Relaxed structures: Mn

Films of Mn with (111) faces were cut to different thicknesses. Each has the bulk's composition, and bare surfaces. The in-plane lattice was held at the bulk's, and all atoms relaxed.

Mn (Pm-3n), relaxed in PBEsol:
{"group": "Pm-3n", "cell": {"a": 4.366}, "sites": [["Mn", "2a", 0, 0, 0], ["Mn", "6c", 0, 0.5, 0.25]]}

The (111) surface of Mn (Pm-3n), 4.1 Å film, spin-polarized, relaxed in PBEsol (doubtful):
13
Lattice="6.1746 0 0 -3.0873 5.3474 0 0 0 16.7806" pbc="T T F"
Mn 3.087 1.782 6.496
Mn -0.489 1.782 7.051
Mn 1.788 4.032 7.051
Mn -1.299 4.88 7.051
Mn 0 0 8.39
Mn 3.803 0.542 8.39
Mn 1.655 1.782 8.39
Mn 3.803 3.022 8.39
Mn 0 3.565 8.39
Mn -0.489 1.783 9.73
Mn 1.788 4.032 9.73
Mn -1.299 4.88 9.73
Mn 3.087 1.782 10.285

The (111) surface of Mn (Pm-3n), 4.1 Å film, spin-polarized, relaxed in r2SCAN (doubtful):
13
Lattice="6.1919 0 0 -3.0959 5.3623 0 0 0 16.7806" pbc="T T F"
Mn 3.096 1.787 6.139
Mn -0.245 1.787 6.438
Mn 1.671 4.256 6.438
Mn -1.425 4.681 6.438
Mn 0 0 8.39
Mn 3.81 0.55 8.39
Mn 1.667 1.787 8.39
Mn 3.81 3.025 8.39
Mn 0 3.575 8.39
Mn -0.245 1.787 10.343
Mn 1.671 4.256 10.343
Mn -1.425 4.681 10.343
Mn 3.096 1.787 10.641

The (111) surface of Mn (Pm-3n), 5.4 Å film, spin-polarized, relaxed in PBEsol (doubtful):
17
Lattice="6.1746 0 0 -3.0873 5.3474 0 0 0 18.0408" pbc="T T F"
Mn 3.087 1.782 6.436
Mn -0.476 2.053 7.138
Mn 1.547 3.909 7.138
Mn -1.072 4.733 7.138
Mn 0 0 7.997
Mn 3.753 0.464 8.254
Mn 1.613 1.865 8.254
Mn 3.896 3.018 8.254
Mn 0 3.565 9.02
Mn -0.665 1.318 9.787
Mn 2.279 4.112 9.787
Mn -1.613 5.264 9.787
Mn 3.087 1.782 10.044
Mn 1.072 2.397 10.903
Mn -1.547 3.221 10.903
Mn 0.476 5.077 10.903
Mn 0 0 11.605

The (111) surface of Mn (Pm-3n), 6.6 Å film, spin-polarized, relaxed in PBEsol (doubtful):
21
Lattice="6.1746 0 0 -3.0873 5.3474 0 0 0 19.3011" pbc="T T F"
Mn 3.087 1.782 6.485
Mn -0.423 2.048 7.114
Mn 1.525 3.958 7.114
Mn -1.103 4.69 7.114
Mn 0 0 7.894
Mn 3.712 0.475 8.355
Mn 1.642 1.895 8.355
Mn 3.908 2.977 8.355
Mn 0 3.565 8.932
Mn 1.58 0 9.651
Mn -0.79 1.368 9.651
Mn 2.297 3.979 9.651
Mn 3.087 1.782 10.369
Mn 0.82 2.37 10.946
Mn -1.445 3.452 10.946
Mn 0.625 4.873 10.946
Mn 0 0 11.407
Mn 1.984 0.658 12.187
Mn 4.613 1.39 12.187
Mn 2.665 3.3 12.187
Mn 0 3.565 12.816
